Computed properties of CoCu3Al8 (C2)

This crystal was built from RhCu3Al8 (C2; itself made from Al2Cu by substitution) by replacing Rh by Co.

How was it computed?
The geometry is from PBE (VASP, 500 eV cutoff) under symmetry constraints. Values from the machine-learned potential SevenNet-0 follow a separate relaxation.

Computing times, on virtual CPUs of a shared server
Method | k-points | One run
PBE (VASP) | 7×7×4 | 5.3 min on 2 CPUs
SevenNet-0 | n/a | under 1 s on 1 CPU
One run is the wall time to compute the 12-atom cell from scratch, at fixed geometry with those k-points, plus any analysis of its bands, orbitals and charges, which differs between methods.

The density of states is a broadened average over interpolated bands, and can be 20% or more from the value at the Fermi level itself. The properties listed below are for a state with no moment on Co.

Where are the atoms?
Monoclinic, C2 (No. 5), with a = 7.623 Å, b = 6.016 Å, c = 7.841 Å, β = 103.1°
Al 4c (0.047, 0.706, 0.197), 4c (0.046, 0.224, 0.719), 4c (0.299, 0.031, 0.456), 4c (0.205, 0.039, 0.043)
Cu 4c (0.255, 0.373, 0.253), 2b (0, 0.882, 1/2)
Co 2a (0, 0.374, 0)

What does the calculation predict?
Property | Method and value
Formation energy (eV/atom) | PBE gives −0.225, SevenNet-0 gives −0.272
Volume per atom (Å³) | PBE gives 14.59, SevenNet-0 gives 14.62
Density of states within 0.4 eV of E_F (states/eV per atom) | PBE gives 0.39

It has no band gap in PBE.

What is known of its stability?
At 0 K, SevenNet-0 finds almost no stiffness against one strain.